Crystal record: CuMnV2S7 (C2)

The starting structure is that of Mn2V2O7 (C2/m), with half of the Mn replaced by Cu and O replaced by S in one ordered arrangement.

How was it computed?
Structure relaxed by PBEsol in the program VASP. Also run on that structure: r2SCAN+rVV10 (VASP). Relaxed separately: the machine-learned potential PET-OMat-S.

Computing times, on virtual CPUs of a shared server
Method | k-points | One run
PBEsol (VASP) | 6×6×5 | 3.4 min on 12 CPUs
r2SCAN+rVV10 (VASP) | 6×6×5 | 17 min on 16 CPUs
PET-OMat-S | n/a | under 1 s on 1 CPU
One run is the wall time to compute the 11-atom cell from scratch, at fixed geometry with those k-points, plus any analysis of its bands, orbitals and charges, which differs between methods.

The density of states is a broadened average over interpolated bands, and can be 20% or more from the value at the Fermi level itself. The formation energy's elemental references include antiferromagnetic fcc Mn and the S8 molecule. The spins were started parallel, and another order may lie lower.

Where are the atoms?
data_CuMnV2S7
_symmetry_space_group_name_H-M 'C2'
_symmetry_Int_Tables_number 5
_cell_length_a 6.967
_cell_length_b 10.208
_cell_length_c 6.058
_cell_angle_alpha 90
_cell_angle_beta 97.8
_cell_angle_gamma 90
loop_
_atom_site_label
_atom_site_fract_x
_atom_site_fract_y
_atom_site_fract_z
S1 0 0.5005 0.5
S2 0.2554 0.6898 0.2255
S3 0.2448 0.3123 0.208
S4 0.0805 0.0024 0.2411
V1 0.2161 0.0002 0.6004
Mn1 0 0.1874 0
Cu1 0 0.8026 0

What does the calculation predict?
Property | PBEsol | PET-OMat-S | r2SCAN+rVV10
Formation energy (eV/atom) | −0.478 | −0.467 | n/a
Spin moment per atom (μB) | 0.36 | n/a | 0.37
Volume per atom (Å³) | 19.40 | 20.34 | n/a
Density of states within 0.4 eV of E_F (states/eV per atom) | 0.55 | n/a | 0.40

It has no band gap in PBEsol, and the states at the Fermi level are mainly V d and S p.

What is known of its stability?
At 0 K, PET-OMat-S finds almost no stiffness against one strain.